Relaxed structures: In5P3Sb2

One point defect at a time was put into In5P3Sb2: P vacancy (site 3 of 3); In vacancy (site 4 of 5); Sb vacancy (site 2 of 2). The perfect cell has 30 atoms. Its lattice was held, and the atoms relaxed.

In5P3Sb2 (Cm), relaxed in r2SCAN (VASP):
{"group": "Cm", "cell": {"a": 14.409, "b": 4.359, "c": 10.684, "beta": 119.54}, "sites": [["In", "2a", 0.0013, 0, 0.0163], ["In", "2a", 0.0842, 0.5, 0.3809], ["In", "2a", 0.2198, 0, 0.8257], ["In", "2a", 0.2934, 0.5, 0.1983], ["In", "2a", 0.4021, 0, 0.5777], ["P", "2a", 0.0981, 0.5, 0.1498], ["P", "2a", 0.3079, 0.5, 0.9667], ["P", "2a", 0.3902, 0, 0.3314], ["Sb", "2a", 0.0052, 0, 0.7547], ["Sb", "2a", 0.1979, 0, 0.5485]]}

A neutral P vacancy (site 3 of 3) in In5P3Sb2 (Cm), 30-atom cell, relaxed in r2SCAN (VASP):
29
Lattice="8.7889 -4.172 -0.0001 5.0027 8.344 -0.0001 -5.0424 -1.5253 9.2954" pbc="T T T"
In 0.588 0.178 0.2
P 9.966 0.784 0.315
P 8.73 4.871 0.315
In 3.331 -1.153 1.45
In 2.133 2.806 1.45
In 9.91 2.998 1.632
Sb 6.019 -0.422 2.219
Sb 4.776 3.687 2.219
Sb 12.518 3.787 2.31
In 7.324 -2.282 3.913
In 6.112 1.849 3.856
In 4.831 5.958 3.913
Sb 2.516 -1.564 4.18
Sb 1.227 2.696 4.18
Sb 8.792 2.66 4.2
In 2.624 0.794 5.694
In 3.846 -3.411 5.827
In 1.311 4.97 5.827
P 5.063 1.531 6.179
P 6.278 -2.596 6.255
P 3.787 5.641 6.255
In -0.976 -0.295 7.055
In 6.384 -0.265 7.529
In 5.167 3.759 7.529
P 1.301 0.394 7.89
P 2.64 -3.873 8.04
P 0.051 4.687 8.04
In 2.523 -1.54 9.162
In 1.246 2.68 9.162

A neutral P vacancy (site 3 of 3) in In5P3Sb2 (Cm), 30-atom cell, relaxed in PBEsol (VASP):
29
Lattice="8.7464 -4.1519 0 4.9786 8.3037 0 -5.0179 -1.5179 9.2531" pbc="T T T"
In 0.573 0.173 0.179
P 9.927 0.773 0.321
P 8.691 4.859 0.321
In 3.297 -1.11 1.404
In 2.129 2.752 1.404
In 9.867 2.985 1.622
Sb 5.978 -0.43 2.213
Sb 4.737 3.672 2.213
Sb 12.466 3.771 2.3
In 6.082 1.84 3.836
In 7.297 -2.271 3.911
In 4.815 5.934 3.911
Sb 2.517 -1.552 4.137
Sb 1.235 2.687 4.137
Sb 8.754 2.648 4.18
In 2.6 0.786 5.668
In 3.828 -3.388 5.799
In 1.308 4.941 5.799
P 5.034 1.523 6.15
P 6.245 -2.579 6.236
P 3.769 5.608 6.236
In -0.991 -0.3 7.067
In 6.352 -0.259 7.496
In 5.144 3.736 7.496
P 1.295 0.392 7.864
P 2.631 -3.855 8.007
P 0.053 4.667 8.007
In 2.514 -1.531 9.131
In 1.244 2.668 9.131

A neutral In vacancy (site 4 of 5) in In5P3Sb2 (Cm), 30-atom cell, relaxed in r2SCAN (VASP):
29
Lattice="8.7889 -4.172 -0.0001 5.0027 8.344 -0.0001 -5.0424 -1.5253 9.2954" pbc="T T T"
P 10.035 0.759 0.347
P 2.617 0.671 0.451
P 8.815 5.064 0.451
In 2.381 2.934 1.572
In 9.872 3.049 1.572
Sb 7.495 -4.496 2.292
Sb 5.008 3.724 2.292
Sb 5.099 -0.734 2.38
In 5.041 6.079 3.814
In 7.166 -2.148 3.901
In 6.036 1.587 3.901
Sb 2.862 -1.411 4.109
Sb 8.709 2.582 4.143
Sb 1.153 2.678 4.143
In 1.439 4.989 5.737
In 3.906 -3.435 5.772
In 2.61 0.852 5.772
P 3.916 5.739 6.143
P 6.324 -2.676 6.262
P 5.042 1.561 6.262
In -1.231 -0.402 7.547
In 6.372 -0.349 7.459
In 5.018 3.825 7.547
P 2.522 -3.84 7.921
P 1.233 0.421 7.921
P 0.068 4.574 7.909
In 2.727 -1.452 8.745
In -4.824 -1.488 9.209
In 1.425 2.737 9.209

A neutral In vacancy (site 4 of 5) in In5P3Sb2 (Cm), 30-atom cell, relaxed in PBEsol (VASP):
29
Lattice="8.7464 -4.1519 0 4.9786 8.3037 0 -5.0179 -1.5179 9.2531" pbc="T T T"
P 10.016 0.764 0.354
P 2.645 0.655 0.468
P 8.799 5.073 0.468
In 2.393 2.924 1.582
In 9.847 3.045 1.582
Sb 7.472 -4.447 2.305
Sb 4.885 -0.788 2.252
Sb 5.01 3.691 2.305
In 7.071 -2.055 3.835
In 6.003 1.478 3.835
In 5.01 6.047 3.812
Sb 2.803 -1.418 4.143
Sb 8.648 2.559 4.119
Sb 1.126 2.664 4.119
In 1.438 4.967 5.701
In 3.897 -3.44 5.756
In 2.593 0.871 5.756
P 3.9 5.712 6.126
P 6.303 -2.654 6.214
P 5.031 1.551 6.214
In 6.347 -0.346 7.423
In -1.211 -0.387 7.504
In 5.012 3.803 7.504
P 2.527 -3.83 7.906
P 1.236 0.436 7.906
P 0.078 4.555 7.871
In 2.748 -1.435 8.691
In -4.785 -1.494 9.186
In 1.424 2.743 9.186

A neutral Sb vacancy (site 2 of 2) in In5P3Sb2 (Cm), 30-atom cell, relaxed in r2SCAN (VASP):
29
Lattice="8.7889 -4.172 -0.0001 5.0027 8.344 -0.0001 -5.0424 -1.5253 9.2954" pbc="T T T"
P 2.55 0.769 0.301
P 10.076 0.773 0.301
P 8.594 4.877 0.418
In 2.875 3.147 1.489
In 3.633 -1.169 1.66
In 9.903 2.987 1.66
Sb 6.173 -0.17 2.381
Sb 3.782 7.735 2.381
In 7.462 -2.297 3.842
In 5.87 2.386 3.869
In 4.947 5.44 3.869
Sb 1.404 2.702 4.012
Sb 2.448 -1.566 4.213
Sb 8.697 2.66 4.213
In 2.54 0.817 5.743
In 1.305 4.9 5.743
In 3.911 -3.371 5.777
P 6.369 -2.627 6.167
P 4.971 1.564 6.18
P 3.742 5.626 6.18
In -1.194 -0.412 7.392
In 6.305 -0.319 7.392
In 4.965 3.779 7.546
P 1.244 0.328 7.919
P -0.045 4.589 7.919
P 2.485 -3.802 7.951
In 1.092 2.607 9.135
In -4.97 -1.467 9.235
In 2.577 -1.534 9.234

A neutral Sb vacancy (site 2 of 2) in In5P3Sb2 (Cm), 30-atom cell, relaxed in PBEsol (VASP):
29
Lattice="8.7464 -4.1519 0 4.9786 8.3037 0 -5.0179 -1.5179 9.2531" pbc="T T T"
P 2.549 0.776 0.307
P 10.042 0.767 0.307
P 8.532 4.847 0.419
In 2.937 3.154 1.469
In 3.615 -1.168 1.649
In 9.852 2.976 1.649
Sb 6.146 -0.168 2.373
Sb 3.767 7.698 2.373
In 7.44 -2.281 3.826
In 5.825 2.373 3.839
In 4.907 5.405 3.839
Sb 1.421 2.696 3.965
Sb 2.422 -1.557 4.19
Sb 8.643 2.638 4.19
In 3.892 -3.354 5.745
In 2.515 0.821 5.722
In 1.293 4.863 5.722
P 6.344 -2.613 6.139
P 4.941 1.554 6.147
P 3.718 5.597 6.147
In -1.184 -0.412 7.358
In 6.277 -0.313 7.358
In 4.93 3.757 7.514
P 2.468 -3.785 7.91
P 1.24 0.322 7.892
P -0.045 4.571 7.892
In 1.043 2.581 9.135
In -4.94 -1.45 9.194
In 2.575 -1.531 9.194
